Relaxed structures: Mo4SeTe7

One point defect at a time was put into Mo4SeTe7: Mo vacancy (site 1 of 4); Mo vacancy (site 4 of 4). The perfect cell has 24 atoms. Its lattice was held, and the atoms relaxed.

Mo4SeTe7 (Cm), relaxed in rVV10:
{"group": "Cm", "cell": {"a": 28.935, "b": 3.567, "c": 6.177, "beta": 102.3}, "sites": [["Mo", "2a", 0.124, 0, 0.4581], ["Mo", "2a", 0.1243, 0.5, 0.957], ["Mo", "2a", 0.3774, 0, 0.0371], ["Mo", "2a", 0.3774, 0.5, 0.5507], ["Se", "2a", 0.4346, 0, 0.7674], ["Te", "2a", 0.059, 0, 0.7271], ["Te", "2a", 0.0593, 0.5, 0.2249], ["Te", "2a", 0.1889, 0.5, 0.3558], ["Te", "2a", 0.1892, 0, 0.8557], ["Te", "2a", 0.311, 0, 0.6431], ["Te", "2a", 0.3133, 0.5, 0.1477], ["Te", "2a", 0.4418, 0.5, 0.2754]]}

A neutral Mo vacancy (site 4 of 4) in Mo4SeTe7 (Cm), 24-atom cell, relaxed in r2SCAN+rVV10:
23
Lattice="1.2569 -3.511 -5.9491 1.2569 3.511 -5.9491 13.1678 -1.7555 5.8791" pbc="T T T"
Te 3.704 0.002 -9.557
Mo 5.061 0.001 -7.204
Te 3.089 -1.752 -6.571
Te 3.074 1.753 -6.586
Te 6.617 -1.754 -5.835
Mo 11.987 -1.714 -4.844
Mo 4.43 -1.755 -4.219
Mo 4.425 1.756 -4.229
Te 2.446 -0.001 -3.605
Te 9.727 -1.48 -3.283
Te 9.727 1.478 -3.285
Te 5.992 -3.514 -2.867
Te 5.978 0.004 -2.854
Te 13.062 -1.932 -2.313
Mo 11.317 0 -1.622
Mo 3.795 0 -1.246
Te 9.306 -3.511 -0.504
Te 9.083 0 -0.129
Te 5.359 -1.756 0.112
Se 12.485 0 0.607
Se 12.482 -3.511 0.747
Mo 10.73 -1.798 1.104
Te 11.807 -1.581 3.636

A neutral Mo vacancy (site 4 of 4) in Mo4SeTe7 (Cm), 24-atom cell, relaxed in rVV10:
23
Lattice="1.2757 -3.5673 -6.0435 1.2757 3.5673 -6.0435 13.1934 -1.7836 5.936" pbc="T T T"
Te 3.72 0.001 -9.717
Mo 5.1 0.001 -7.325
Te 3.097 -1.78 -6.682
Te 3.079 1.779 -6.697
Te 6.684 -1.783 -5.935
Mo 12.028 -1.75 -4.953
Mo 4.461 -1.784 -4.293
Mo 4.455 1.783 -4.303
Te 2.443 -0.002 -3.67
Te 9.742 -1.54 -3.345
Te 9.743 1.539 -3.348
Te 6.049 -3.571 -2.919
Te 6.033 0.003 -2.905
Te 13.141 -1.933 -2.389
Mo 11.355 0.001 -1.675
Mo 3.814 -0.002 -1.273
Te 9.276 -3.566 -0.522
Te 9.071 0.001 -0.158
Te 5.408 -1.785 0.106
Se 12.539 0.001 0.585
Se 12.525 -3.567 0.693
Mo 10.754 -1.815 1.09
Te 11.865 -1.632 3.655
